Computed properties of In3Ga2P5 (C2)

The starting structure is that of InP (F-43m), with 2/5 of the In replaced by Ga in one ordered arrangement.

VASP relaxed the cell in r2SCAN, with PBE PAW potentials (P, Ga_d, In_d), a 450 eV cutoff, Gaussian smearing of 0.02 eV. That geometry also served for the hybrid HSE06@PBE (GPAW). A copy was also relaxed with PBEsol (VASP).

Computing times, on virtual CPUs of a shared Intel Xeon server
Method | k-points | One run
r2SCAN (VASP) | 6×6×4 | not given
PBEsol (VASP) | 6×6×4 | not given
HSE06@PBE (GPAW) | 3×3×3 | 4.7 min on 2 CPUs
One run is the wall time to compute the 10-atom cell from scratch, at fixed geometry with those k-points, plus any analysis of its bands, orbitals and charges, which differs between methods.

The formation energy's elemental references include orthorhombic P. The hardness isn't simulated, but is estimated as 0.151 times the shear modulus, by Teter's empirical rule. In tests on known covalent crystals, that was typically within 20% of the measured hardness, and at times 50% off. It leaves out the hardening of real samples by alloying, dopants and other defects.

The crystal is monoclinic, C2 (No. 5), with a = 12.738 Å, b = 5.724 Å, c = 9.015 Å, β = 134.7°. Its sites are P 4c (0.3842, 0.450, 0.181), 4c (0.2059, 0.433, 0.615), 2a (0, 0.482, 0); Ga 4c (0.1989, 0.701, 0.095); In 4c (0.0954, 0.200, 0.292), 2b (0, 0.699, 1/2).

Property | r2SCAN | HSE06@PBE | PBEsol
Band gap (eV) | 1.45 | 1.71 | 0.97
Formation energy (eV/atom) | −0.418 | n/a | −0.274
Volume per atom (Å³) | 23.37 | n/a | 23.11
Bulk modulus (GPa) | n/a | n/a | 72
Vickers hardness estimate (GPa) | n/a | n/a | 5.9

In r2SCAN the gap is direct; the valence edge is mainly P p; the conduction edge is mainly P s, In s and Ga s.

At 0 K, PBEsol finds no imaginary vibration at the zone centre.